Relaxed structures: Hf2ZrC2N

In Hf2ZrC2N, every Zr atom was replaced by Nb or Ta. Each began in the structure of Hf2ZrC2N, and the atoms and the lattice relaxed within its symmetry.

Hf2ZrC2N (I4mm), relaxed in r2SCAN:
{"group": "I4mm", "cell": {"a": 3.27, "c": 13.893}, "sites": [["C", "2a", 0, 0, 0.503], ["C", "2a", 0, 0, 0.8316], ["Hf", "2a", 0, 0, 0.6664], ["Hf", "2a", 0, 0, 0.9998], ["N", "2a", 0, 0, 0.1653], ["Zr", "2a", 0, 0, 0.334]]}

Hf2NbC2N (I4mm), relaxed in r2SCAN:
{"group": "I4mm", "cell": {"a": 3.208, "c": 13.751}, "sites": [["C", "2a", 0, 0, 0.5004], ["C", "2a", 0, 0, 0.8321], ["Hf", "2a", 0, 0, 0.6664], ["Hf", "2a", 0, 0, 0.9969], ["N", "2a", 0, 0, 0.1669], ["Nb", "2a", 0, 0, 0.3372]]}

Hf2TaC2N (I4mm), relaxed in r2SCAN:
{"group": "I4mm", "cell": {"a": 3.202, "c": 13.711}, "sites": [["C", "2a", 0, 0, 0.4991], ["C", "2a", 0, 0, 0.8317], ["Hf", "2a", 0, 0, 0.6657], ["Hf", "2a", 0, 0, 0.9973], ["N", "2a", 0, 0, 0.1687], ["Ta", "2a", 0, 0, 0.3375]]}

Hf2NbC2N (I4mm), held on the lattice of Hf2ZrC2N, relaxed in r2SCAN:
{"group": "I4mm", "cell": {"a": 3.27, "c": 13.893}, "sites": [["C", "2a", 0, 0, 0.5002], ["C", "2a", 0, 0, 0.8323], ["Hf", "2a", 0, 0, 0.6664], ["Hf", "2a", 0, 0, 0.9967], ["N", "2a", 0, 0, 0.1668], ["Nb", "2a", 0, 0, 0.3377]]}
